Relaxed structures from a DFT study of a vacancy on O's site in HfO2 (P21/c); fourfold O site

They can include metastable forms, forms that only their symmetry keeps from distorting, and reference structures, such as a clean host or a free molecule. Many lattices were held, and may come from another functional.

A supercell with the defect (24 Hf and 47 O atoms, charge +2), relaxed in r2SCAN:
71
Lattice="5.95 -5.1583 -5.2013 5.95 5.1583 -5.2013 9.3195 0 5.1823" pbc="T T T"
Hf 12.812 0.225 -8.863
O 11.349 1.652 -7.872
O 11.696 -1.292 -7.681
O 13.532 0.771 -6.957
O 8.456 0.904 -7.003
Hf 15.268 -0.252 -6.734
Hf 10.113 -0.225 -6.692
Hf 7.273 2.402 -6.299
Hf 7.217 -2.756 -6.235
Hf 12.459 2.254 -6.139
O 14.104 -1.768 -6.036
O 8.951 -1.684 -5.986
O 8.967 3.492 -5.98
O 10.804 1.223 -5.279
O 15.855 1.229 -5.325
O 11.279 -1.266 -5.083
O 16.39 -1.273 -5.096
O 6.207 3.923 -5.082
O 6.158 -1.25 -4.938
O 8.013 -3.454 -4.397
O 8.057 1.752 -4.412
O 13.124 1.679 -4.341
Hf 9.71 -2.365 -4.104
Hf 14.803 -2.368 -4.12
Hf 9.774 2.815 -4.149
Hf 14.862 2.792 -4.11
Hf 11.906 0.171 -3.652
Hf 16.985 0.19 -3.681
Hf 6.921 0.336 -3.739
O 8.503 -0.88 -3.388
O 13.651 -0.855 -3.415
O 18.747 -0.825 -3.42
O 8.576 4.304 -3.431
O 10.36 -3.845 -2.718
O 5.298 1.284 -2.698
O 10.339 1.328 -2.7
O 15.45 1.339 -2.711
O 10.901 3.814 -2.556
O 10.826 -1.331 -2.498
O 15.936 -1.304 -2.448
O 12.669 -4.303 -1.824
O 7.534 0.813 -1.79
O 12.647 0.843 -1.779
O 2.432 0.9 -1.772
Hf 9.286 -0.203 -1.513
Hf 14.358 -0.19 -1.512
Hf 4.07 -0.092 -1.444
Hf 11.449 -2.823 -1.134
Hf 6.409 2.382 -1.073
Hf 11.499 2.36 -1.088
O 13.187 -1.732 -0.873
O 8.142 -1.746 -0.816
O 13.219 3.435 -0.816
O 14.998 -3.917 -0.122
O 5.401 -1.237 -0.068
O 9.948 1.232 -0.095
O 4.828 1.284 -0.084
O 15.055 1.281 -0.135
O 10.461 -1.257 0.108
O 12.172 -3.464 0.758
O 7.151 1.719 0.795
O 12.263 1.7 0.808
Hf 13.844 -2.445 0.951
Hf 13.954 2.812 1.062
Hf 6.007 0.213 1.496
Hf 11.071 0.229 1.492
O 7.714 -0.873 1.769
O 13.001 -0.859 1.875
O 9.519 1.332 2.472
O 10.036 -1.311 2.684
Hf 8.429 -0.221 3.66

A supercell with the defect (48 Hf and 95 O atoms, charge +2), relaxed in r2SCAN:
143
Lattice="-4.2297 10.3166 -5.1886 -4.2297 -10.3166 -5.1886 -6.8102 0 10.3962" pbc="T T T"
Hf -7.551 0.24 -8.835
O -8.66 -1.252 -7.645
O -6.842 -4.29 -6.971
O -6.83 0.794 -6.93
Hf -10.257 -0.228 -6.668
Hf -8.009 -2.777 -6.254
Hf -7.917 2.261 -6.104
O -6.274 -1.74 -5.981
O -6.291 3.428 -5.999
O -4.488 -9.079 -5.285
O -4.439 -3.885 -5.317
O -9.56 1.208 -5.254
O -4.477 1.251 -5.294
O -4.483 6.414 -5.297
O -9.079 -1.286 -5.048
O -4.021 -6.406 -4.924
O -7.241 -3.493 -4.371
O -7.26 6.895 -4.37
O -7.232 1.67 -4.315
Hf -5.644 -7.599 -4.239
Hf -10.655 -2.373 -4.086
Hf -5.544 -2.387 -4.113
Hf -5.503 2.8 -4.092
Hf -5.541 7.978 -4.107
Hf -8.446 -4.956 -3.678
Hf -3.239 -4.832 -3.741
Hf -3.329 0.202 -3.678
Hf -8.417 5.375 -3.68
Hf -3.338 5.394 -3.676
Hf -8.458 0.161 -3.619
O -6.729 -0.901 -3.388
O -11.806 -0.848 -3.392
O -6.709 4.3 -3.423
O -6.528 -6.043 -3.297
O -4.784 -8.633 -2.657
O -4.883 -3.948 -2.692
O -9.984 -3.835 -2.709
O -10.004 1.334 -2.681
O -4.913 1.312 -2.703
O -4.9 6.527 -2.693
O -4.421 -1.384 -2.493
O -9.524 -1.328 -2.46
O -9.479 3.827 -2.539
O -4.421 3.832 -2.496
O -7.763 -4.3 -1.752
O -2.618 -4.334 -1.794
O -7.711 0.824 -1.751
O -2.619 0.837 -1.779
O -12.796 0.876 -1.762
O -7.691 6.019 -1.798
Hf -11.087 -0.195 -1.494
Hf -5.991 -0.246 -1.508
Hf -5.98 4.952 -1.518
Hf -6.12 -5.278 -1.436
Hf -3.764 -2.802 -1.064
Hf -3.825 2.339 -1.117
Hf -8.856 2.368 -1.079
Hf -8.875 7.514 -1.08
Hf -8.912 -2.759 -1.039
O -2.084 3.431 -0.87
O -7.186 -6.852 -0.763
O -12.235 -1.719 -0.798
O -7.154 -1.749 -0.798
O -2.048 -1.738 -0.821
O -7.125 3.434 -0.819
O -7.145 8.597 -0.807
O -4.801 -6.404 -0.058
O -10.443 -3.904 -0.097
O -5.349 -3.888 -0.078
O -5.372 1.237 -0.111
O -10.429 1.263 -0.094
O -10.427 6.414 -0.102
O -5.33 6.39 -0.091
O -9.944 -6.408 0.144
O -4.847 -1.258 0.111
O -9.94 -1.238 0.125
O -9.923 3.915 0.094
O -4.814 3.899 0.119
O -8.117 -8.598 0.827
O -13.226 -3.419 0.829
O -8.142 -3.436 0.836
O -13.198 1.718 0.833
O -8.136 1.748 0.823
O -3.095 1.703 0.77
O -8.13 6.878 0.807
Hf -6.417 -7.531 1.073
Hf -11.509 -2.358 1.093
Hf -6.426 -2.36 1.102
Hf -11.484 2.794 1.089
Hf -6.412 2.793 1.085
Hf -9.303 -4.946 1.54
Hf -9.29 0.232 1.525
Hf -4.241 0.197 1.521
Hf -9.288 5.371 1.523
O -7.573 -6.018 1.797
O -12.667 -0.846 1.802
O -7.569 -0.834 1.785
O -2.464 -0.8 1.78
O -12.691 4.282 1.817
O -7.563 4.31 1.79
O -10.861 -3.82 2.498
O -5.763 -3.83 2.495
O -10.862 1.332 2.507
O -5.773 1.337 2.497
O -10.865 6.488 2.496
O -10.356 -1.321 2.706
O -5.27 -1.325 2.711
O -10.365 3.834 2.707
O -5.254 3.835 2.714
O -10.352 8.993 2.718
O -10.378 -6.472 2.779
O -8.554 -4.302 3.426
O -8.561 0.858 3.423
O -3.46 0.889 3.4
O -8.558 6.019 3.415
Hf -6.832 -5.371 3.67
Hf -11.943 -5.346 3.698
Hf -11.901 -0.227 3.703
Hf -6.839 -0.197 3.685
Hf -11.909 4.947 3.694
Hf -6.847 4.942 3.69
Hf -9.702 -2.764 4.084
Hf -9.718 2.366 4.123
Hf -4.654 2.369 4.131
Hf -9.722 7.528 4.127
Hf -9.717 -7.946 4.151
O -8.016 -6.86 4.405
O -7.979 -1.715 4.378
O -8.002 3.432 4.392
O -6.202 1.256 5.105
O -10.781 -1.253 5.312
O -5.68 -1.238 5.306
O -10.793 3.916 5.311
O -10.788 9.081 5.329
O -8.947 -3.389 5.989
O -9 1.734 6.028
Hf -7.214 -2.337 6.276
Hf -7.283 2.801 6.302
Hf -5.066 0.227 6.724
O -8.417 -0.852 6.978
O -8.424 4.335 6.981
O -6.634 1.34 7.704
Hf -7.697 -0.22 8.874

A supercell with the defect (24 Hf and 47 O atoms, charge +2), relaxed in HSE06:
71
Lattice="5.9533 -5.1465 -5.1997 5.9533 5.1465 -5.1997 9.3196 0 5.1751" pbc="T T T"
Hf 12.815 0.227 -8.863
O 11.363 1.65 -7.881
O 11.687 -1.284 -7.681
O 13.547 0.791 -6.977
O 8.469 0.922 -7.024
Hf 10.108 -0.225 -6.694
Hf 15.268 -0.25 -6.739
Hf 7.274 2.399 -6.301
Hf 7.216 -2.748 -6.238
Hf 12.461 2.249 -6.141
O 8.936 -1.661 -5.969
O 14.091 -1.741 -6.021
O 8.952 3.508 -5.965
O 10.813 1.224 -5.286
O 15.864 1.232 -5.333
O 11.267 -1.264 -5.084
O 16.382 -1.27 -5.1
O 6.197 3.914 -5.082
O 6.149 -1.246 -4.942
O 8.023 -3.464 -4.421
O 8.072 1.729 -4.439
O 13.137 1.658 -4.362
Hf 9.772 2.812 -4.155
Hf 9.706 -2.358 -4.109
Hf 14.801 -2.36 -4.128
Hf 14.86 2.788 -4.117
Hf 11.906 0.172 -3.655
Hf 16.988 0.192 -3.688
Hf 6.925 0.339 -3.746
O 8.483 -0.898 -3.373
O 13.639 -0.87 -3.404
O 18.734 -0.843 -3.409
O 8.563 4.277 -3.417
O 10.368 -3.836 -2.726
O 5.305 1.276 -2.702
O 10.346 1.324 -2.709
O 15.459 1.336 -2.721
O 10.891 3.809 -2.559
O 10.814 -1.324 -2.503
O 15.927 -1.298 -2.456
O 12.678 -4.275 -1.848
O 7.55 0.841 -1.818
O 2.44 0.92 -1.797
O 12.657 0.86 -1.803
Hf 9.281 -0.201 -1.521
Hf 14.355 -0.188 -1.522
Hf 4.062 -0.084 -1.447
Hf 11.449 -2.814 -1.14
Hf 6.409 2.379 -1.076
Hf 11.499 2.356 -1.094
O 13.173 -1.709 -0.864
O 8.125 -1.72 -0.802
O 13.207 3.445 -0.807
O 15.004 -3.903 -0.135
O 5.387 -1.235 -0.072
O 9.954 1.233 -0.105
O 4.832 1.286 -0.091
O 15.063 1.283 -0.146
O 10.451 -1.255 0.102
O 12.183 -3.473 0.731
O 7.159 1.698 0.77
O 12.272 1.68 0.781
Hf 13.843 -2.44 0.938
Hf 13.95 2.807 1.051
Hf 6.006 0.214 1.492
Hf 11.068 0.231 1.482
O 7.699 -0.886 1.779
O 12.999 -0.869 1.881
O 9.521 1.328 2.46
O 10.025 -1.304 2.676
Hf 8.423 -0.219 3.649

A supercell with the defect (24 Hf and 47 O atoms, charge +2), relaxed in PBEsol:
71
Lattice="5.9388 -5.1564 -5.1834 5.9388 5.1564 -5.1834 9.2859 0 5.1461" pbc="T T T"
Hf 12.772 0.232 -8.84
O 11.307 1.641 -7.845
O 11.673 -1.295 -7.672
O 8.419 0.879 -6.96
O 13.482 0.75 -6.925
Hf 15.232 -0.254 -6.726
Hf 10.095 -0.226 -6.681
Hf 7.249 2.397 -6.281
Hf 7.194 -2.758 -6.217
Hf 12.421 2.252 -6.126
O 14.078 -1.789 -6.049
O 8.942 -1.708 -5.996
O 8.961 3.463 -5.991
O 10.768 1.223 -5.263
O 15.804 1.227 -5.315
O 11.254 -1.26 -5.087
O 16.349 -1.267 -5.103
O 6.197 3.928 -5.08
O 6.145 -1.243 -4.936
O 7.975 -3.422 -4.367
O 8.019 1.781 -4.382
O 13.08 1.699 -4.32
Hf 9.688 -2.356 -4.104
Hf 14.767 -2.359 -4.122
Hf 9.753 2.821 -4.146
Hf 14.825 2.799 -4.114
Hf 11.867 0.178 -3.651
Hf 16.928 0.196 -3.687
Hf 6.896 0.345 -3.729
O 18.705 -0.795 -3.452
O 8.563 4.33 -3.453
O 8.497 -0.849 -3.409
O 13.623 -0.831 -3.437
O 10.321 -3.84 -2.716
O 5.274 1.294 -2.688
O 10.304 1.333 -2.695
O 15.396 1.342 -2.712
O 10.873 3.813 -2.564
O 10.8 -1.332 -2.512
O 15.892 -1.306 -2.47
O 12.619 -4.32 -1.815
O 7.493 0.787 -1.774
O 12.596 0.821 -1.767
O 2.409 0.871 -1.742
Hf 9.264 -0.205 -1.521
Hf 14.321 -0.194 -1.525
Hf 4.066 -0.098 -1.449
Hf 11.406 -2.825 -1.146
Hf 6.382 2.379 -1.079
Hf 11.456 2.357 -1.098
O 13.156 -1.755 -0.911
O 13.187 3.416 -0.85
O 8.125 -1.762 -0.845
O 14.944 -3.917 -0.134
O 5.386 -1.232 -0.077
O 9.908 1.232 -0.102
O 4.806 1.282 -0.086
O 14.997 1.283 -0.148
O 10.431 -1.249 0.079
O 12.113 -3.432 0.758
O 7.115 1.743 0.799
O 12.209 1.726 0.808
Hf 13.8 -2.438 0.924
Hf 13.914 2.819 1.036
Hf 5.977 0.221 1.478
Hf 11.032 0.233 1.471
O 7.694 -0.85 1.729
O 12.96 -0.832 1.823
O 9.483 1.335 2.455
O 10.004 -1.312 2.645
Hf 8.402 -0.225 3.626
